Relaxed structures: Mg2YSnN

One point defect at a time was put into Mg2YSnN: Sn-on-Mg antisite; Y vacancy; Sn-on-Y antisite. The perfect cell has 30 atoms. Its lattice was held, and the atoms relaxed.

Mg2YSnN (P4/mmm), relaxed in r2SCAN+SOC:
{"group": "P4/mmm", "cell": {"a": 4.413, "c": 4.745}, "sites": [["Mg", "2e", 0, 0.5, 0.5], ["N", "1b", 0, 0, 0.5], ["Sn", "1c", 0.5, 0.5, 0], ["Y", "1a", 0, 0, 0]]}

A neutral Sn-on-Mg antisite in Mg2YSnN (P4/mmm), 30-atom cell, relaxed in r2SCAN:
{"group": "C2/m", "cell": {"a": 12.961, "b": 8.827, "c": 10.467, "beta": 112.14}, "sites": [["Mg", "2c", 0, 0, 0.5], ["Mg", "4g", 0, 0.244, 0], ["Mg", "4i", 0.1621, 0.5, 0.1636], ["Mg", "4i", 0.17, 0, 0.1703], ["Mg", "8j", 0.1671, 0.2389, 0.6675], ["N", "4h", 0, 0.2277, 0.5], ["N", "8j", 0.1673, 0.2498, 0.1675], ["Sn", "2d", 0, 0.5, 0.5], ["Sn", "4i", 0.0826, 0, 0.8365], ["Sn", "4i", 0.0828, 0.5, 0.8383], ["Sn", "4i", 0.2485, 0, 0.4987], ["Y", "4e", 0.25, 0.25, 0], ["Y", "8j", 0.0836, 0.2505, 0.3331]]}

A neutral Sn-on-Mg antisite in Mg2YSnN (P4/mmm), 30-atom cell, relaxed in PBEsol:
{"group": "C2/m", "cell": {"a": 12.884, "b": 8.783, "c": 10.399, "beta": 112.04}, "sites": [["Mg", "2c", 0, 0, 0.5], ["Mg", "4g", 0, 0.2445, 0], ["Mg", "4i", 0.163, 0.5, 0.1644], ["Mg", "4i", 0.1695, 0, 0.17], ["Mg", "8j", 0.167, 0.2408, 0.6676], ["N", "4h", 0, 0.2284, 0.5], ["N", "8j", 0.1672, 0.2497, 0.1674], ["Sn", "2d", 0, 0.5, 0.5], ["Sn", "4i", 0.0825, 0, 0.836], ["Sn", "4i", 0.0829, 0.5, 0.8382], ["Sn", "4i", 0.2484, 0, 0.4984], ["Y", "4e", 0.25, 0.25, 0], ["Y", "8j", 0.0837, 0.2512, 0.3333]]}

A neutral Sn-on-Mg antisite in Mg2YSnN (P4/mmm), 30-atom cell, relaxed in r2SCAN+SOC:
{"group": "C2/m", "cell": {"a": 12.959, "b": 8.825, "c": 10.466, "beta": 112.14}, "sites": [["Mg", "2c", 0, 0, 0.5], ["Mg", "4g", 0, 0.2439, 0], ["Mg", "4i", 0.1621, 0.5, 0.1636], ["Mg", "4i", 0.17, 0, 0.1703], ["Mg", "8j", 0.1671, 0.2389, 0.6675], ["N", "4h", 0, 0.2277, 0.5], ["N", "8j", 0.1673, 0.2499, 0.1675], ["Sn", "2d", 0, 0.5, 0.5], ["Sn", "4i", 0.0826, 0, 0.8365], ["Sn", "4i", 0.0828, 0.5, 0.8383], ["Sn", "4i", 0.2486, 0, 0.4987], ["Y", "4e", 0.25, 0.25, 0], ["Y", "8j", 0.0836, 0.2505, 0.3331]]}

A neutral Y vacancy in Mg2YSnN (P4/mmm), 30-atom cell, relaxed in r2SCAN:
{"group": "C2/m", "cell": {"a": 12.961, "b": 8.827, "c": 10.467, "beta": 112.14}, "sites": [["Mg", "4f", 0.25, 0.25, 0.5], ["Mg", "4i", 0.0793, 0, 0.3169], ["Mg", "4i", 0.0812, 0.5, 0.3315], ["Mg", "4i", 0.2416, 0, 0.0037], ["Mg", "8j", 0.0819, 0.2404, 0.8443], ["N", "4i", 0.0852, 0.5, 0.8361], ["N", "4i", 0.0923, 0, 0.8253], ["N", "4i", 0.2477, 0.5, 0.5007], ["Sn", "4h", 0, 0.2486, 0.5], ["Sn", "8j", 0.1621, 0.2439, 0.1645], ["Y", "2b", 0, 0.5, 0], ["Y", "4i", 0.1648, 0.5, 0.6671], ["Y", "4i", 0.1664, 0, 0.6639]]}

A neutral Y vacancy in Mg2YSnN (P4/mmm), 30-atom cell, relaxed in PBEsol:
{"group": "C2/m", "cell": {"a": 12.884, "b": 8.783, "c": 10.399, "beta": 112.04}, "sites": [["Mg", "4f", 0.25, 0.25, 0.5], ["Mg", "4i", 0.0801, 0, 0.3179], ["Mg", "4i", 0.0816, 0.5, 0.3315], ["Mg", "4i", 0.2419, 0, 0.0036], ["Mg", "8j", 0.0817, 0.2411, 0.8436], ["N", "4i", 0.0852, 0.5, 0.836], ["N", "4i", 0.0916, 0, 0.8252], ["N", "4i", 0.2485, 0.5, 0.5013], ["Sn", "4h", 0, 0.2484, 0.5], ["Sn", "8j", 0.1626, 0.2444, 0.1646], ["Y", "2b", 0, 0.5, 0], ["Y", "4i", 0.1644, 0.5, 0.6667], ["Y", "4i", 0.1663, 0, 0.6639]]}

A neutral Y vacancy in Mg2YSnN (P4/mmm), 30-atom cell, relaxed in r2SCAN+SOC:
{"group": "C2/m", "cell": {"a": 12.959, "b": 8.825, "c": 10.466, "beta": 112.14}, "sites": [["Mg", "4f", 0.25, 0.25, 0.5], ["Mg", "4i", 0.0793, 0, 0.3169], ["Mg", "4i", 0.0812, 0.5, 0.3314], ["Mg", "4i", 0.2416, 0, 0.0038], ["Mg", "8j", 0.0819, 0.2404, 0.8443], ["N", "4i", 0.0852, 0.5, 0.8361], ["N", "4i", 0.0923, 0, 0.8253], ["N", "4i", 0.2477, 0.5, 0.5007], ["Sn", "4h", 0, 0.2486, 0.5], ["Sn", "8j", 0.1621, 0.244, 0.1645], ["Y", "2b", 0, 0.5, 0], ["Y", "4i", 0.1647, 0.5, 0.667], ["Y", "4i", 0.1663, 0, 0.6638]]}

A neutral Sn-on-Y antisite in Mg2YSnN (P4/mmm), 30-atom cell, relaxed in r2SCAN:
{"group": "C2/m", "cell": {"a": 12.961, "b": 8.827, "c": 10.467, "beta": 112.14}, "sites": [["Mg", "4f", 0.25, 0.25, 0.5], ["Mg", "4i", 0.0826, 0, 0.3288], ["Mg", "4i", 0.0829, 0.5, 0.3317], ["Mg", "4i", 0.2489, 0, 0.0001], ["Mg", "8j", 0.0838, 0.248, 0.8353], ["N", "4i", 0.0841, 0.5, 0.8344], ["N", "4i", 0.0886, 0, 0.8272], ["N", "4i", 0.2493, 0.5, 0.5003], ["Sn", "2a", 0, 0, 0], ["Sn", "4h", 0, 0.25, 0.5], ["Sn", "8j", 0.1656, 0.2487, 0.1674], ["Y", "2b", 0, 0.5, 0], ["Y", "4i", 0.1649, 0.5, 0.6653], ["Y", "4i", 0.1665, 0, 0.6643]]}

A neutral Sn-on-Y antisite in Mg2YSnN (P4/mmm), 30-atom cell, relaxed in PBEsol:
{"group": "C2/m", "cell": {"a": 12.884, "b": 8.783, "c": 10.399, "beta": 112.04}, "sites": [["Mg", "4f", 0.25, 0.25, 0.5], ["Mg", "4i", 0.0826, 0, 0.3291], ["Mg", "4i", 0.0829, 0.5, 0.3321], ["Mg", "4i", 0.2489, 0, 0.9997], ["Mg", "8j", 0.0838, 0.2481, 0.8349], ["N", "4i", 0.0841, 0.5, 0.8344], ["N", "4i", 0.0888, 0, 0.826], ["N", "4i", 0.2494, 0.5, 0.5008], ["Sn", "2a", 0, 0, 0], ["Sn", "4h", 0, 0.2503, 0.5], ["Sn", "8j", 0.1661, 0.2494, 0.1678], ["Y", "2b", 0, 0.5, 0], ["Y", "4i", 0.1652, 0.5, 0.6657], ["Y", "4i", 0.1665, 0, 0.6638]]}

A neutral Sn-on-Y antisite in Mg2YSnN (P4/mmm), 30-atom cell, relaxed in r2SCAN+SOC:
{"group": "C2/m", "cell": {"a": 12.959, "b": 8.825, "c": 10.466, "beta": 112.14}, "sites": [["Mg", "4f", 0.25, 0.25, 0.5], ["Mg", "4i", 0.0826, 0, 0.3289], ["Mg", "4i", 0.0828, 0.5, 0.3317], ["Mg", "4i", 0.2489, 0, 0.0003], ["Mg", "8j", 0.0838, 0.2481, 0.8353], ["N", "4i", 0.0841, 0.5, 0.8344], ["N", "4i", 0.0886, 0, 0.8275], ["N", "4i", 0.2493, 0.5, 0.5002], ["Sn", "2a", 0, 0, 0], ["Sn", "4h", 0, 0.2499, 0.5], ["Sn", "8j", 0.1654, 0.2486, 0.1673], ["Y", "2b", 0, 0.5, 0], ["Y", "4i", 0.1648, 0.5, 0.6652], ["Y", "4i", 0.1665, 0, 0.6644]]}
